Computed properties of Ca2RhAuN (P4/mmm)

This crystal was derived from Ca2RhAgN (P4/mmm) by replacing Ag by Au.

r2SCAN: meta-GGA DFT, gave the structure
HSE06: hybrid DFT, relaxed for itself

Computing times, on virtual CPUs of a shared AMD EPYC server
Method | k-points | One run
r2SCAN | 7×7×9 | 31 s on 1 CPU
r2SCAN+D3(BJ)-ATM | 7×7×9 | 16 s on 1 CPU
HSE06 | 6×6×7 | 51 s on 2 CPUs
PBEsol+DMFT (w2dynamics) | 12×10×10 | not given
One run is the wall time to compute the 5-atom cell from scratch, at fixed geometry with those k-points, plus any analysis of its bands, orbitals and charges, which differs between methods. DMFT's k-points and times are for primitive cells, which can have fewer atoms, and one run covers its bands and all the iterations of its loop.

The plasma energy is the unscreened one, from the bands' slopes on the Fermi surface, which was sampled on a fine grid of its own, and not on the k-mesh. It is not the plasmon's energy, which is shifted by transitions between bands. Among metals that have been measured, Drude fits to optical data mostly come within 10% of such values for simple and noble metals. They are up to about 40% lower for transition metals and their compounds, and lower still for strongly correlated ones. The mean over directions is a root mean square, and can be far from the value in any one direction: here the values in the basal plane and along c differ by a factor of up to 2.7. Spin-orbit coupling can matter with Au: in tests on metals with 5d elements, it lowered the plasma energy by 5% typically and 17% at most. The resistivity is only the part that phonons cause in a perfect, ordered crystal, by the Boltzmann equation with harmonic phonons and no thermal expansion. In tests, half of 74 compounds measured 1.1 to 2 times r2SCAN's value, or 1.2 to 2.1 times PBEsol's, in part from their defects. A quarter measured more, carbides often several times as much, and a few about a third less than was computed. Spin-orbit coupling is left out, and can matter with Au: in tests with Ta, W, Re, Ir and Pt, leaving it out put the resistivity 4 to 36% low. The mean over directions is the inverse of the mean conductivity, and is near a polycrystal's value. HSE06 tends to make a metal's bands too wide and its moments too large, so a GGA is often nearer to measurement.

{"space_group": "P4/mmm (No. 123)", "abc_angstrom": [5.009, 5.009, 3.77], "angles": [90, 90, 90], "sites": [["N", "1b", 0, 0, 0.5], ["Ca", "2e", 0, 0.5, 0.5], ["Rh", "1a", 0, 0, 0], ["Au", "1c", 0.5, 0.5, 0]]}

Formation energy (eV/atom): r2SCAN gives −0.814, HSE06 gives −0.699
Volume per atom (Å³): r2SCAN gives 18.92, HSE06 gives 19.10
Resistivity from phonons at 300 K (mean over directions), in μΩ cm: r2SCAN gives 7.35
Drude plasma energy (mean over directions), in eV: r2SCAN gives 4.95

It has no band gap in r2SCAN. It has none in HSE06 either. Dynamical mean-field theory (PBEsol+DMFT in w2dynamics; U = 4.5 eV and J = 0.67 eV on Rh d; a static U of 6 eV on N p) describes the paramagnet at 600 K. Such results depend on U and J, and some true Mott insulators stay metals. The paramagnet is a Fermi liquid. It has a mass enhancement of 1.1 and no large unscreened d moment.

At 0 K, r2SCAN finds no imaginary vibration in a supercell of 80 atoms.